Relaxed structures: CrCo2Al

In CrCo2Al, one Cr atom in 8 was replaced by Mn, Fe or Mo. All runs used one cell of 32 atoms, in which the atoms and the lattice relaxed.

Mn substituting for Cr in CrCo2Al (Fm-3m), 1 in 8, spin-polarized, relaxed in PBEsol (VASP):
{"group": "Fm-3m", "cell": {"a": 11.271}, "sites": [["Al", "8c", 0.25, 0.25, 0.25], ["Al", "24e", 0, 0, 0.2506], ["Co", "32f", 0.1246, 0.1246, 0.1246], ["Co", "32f", 0.1261, 0.1261, 0.3739], ["Cr", "4a", 0, 0, 0], ["Cr", "24d", 0, 0.25, 0.25], ["Mn", "4b", 0, 0, 0.5]]}

Fe substituting for Cr in CrCo2Al (Fm-3m), 1 in 8, spin-polarized, relaxed in PBEsol (VASP):
{"group": "Fm-3m", "cell": {"a": 11.271}, "sites": [["Al", "8c", 0.25, 0.25, 0.25], ["Al", "24e", 0, 0, 0.2494], ["Co", "32f", 0.1251, 0.1251, 0.3749], ["Co", "32f", 0.1251, 0.1251, 0.1251], ["Cr", "4a", 0, 0, 0], ["Cr", "24d", 0, 0.25, 0.25], ["Fe", "4b", 0, 0, 0.5]]}

Mo substituting for Cr in CrCo2Al (Fm-3m), 1 in 8, spin-polarized, relaxed in PBEsol (VASP):
{"group": "Fm-3m", "cell": {"a": 11.327}, "sites": [["Al", "8c", 0.25, 0.25, 0.25], ["Al", "24e", 0, 0, 0.2467], ["Co", "32f", 0.1252, 0.1252, 0.3748], ["Co", "32f", 0.1259, 0.1259, 0.1259], ["Cr", "4a", 0, 0, 0], ["Cr", "24d", 0, 0.25, 0.25], ["Mo", "4b", 0, 0, 0.5]]}
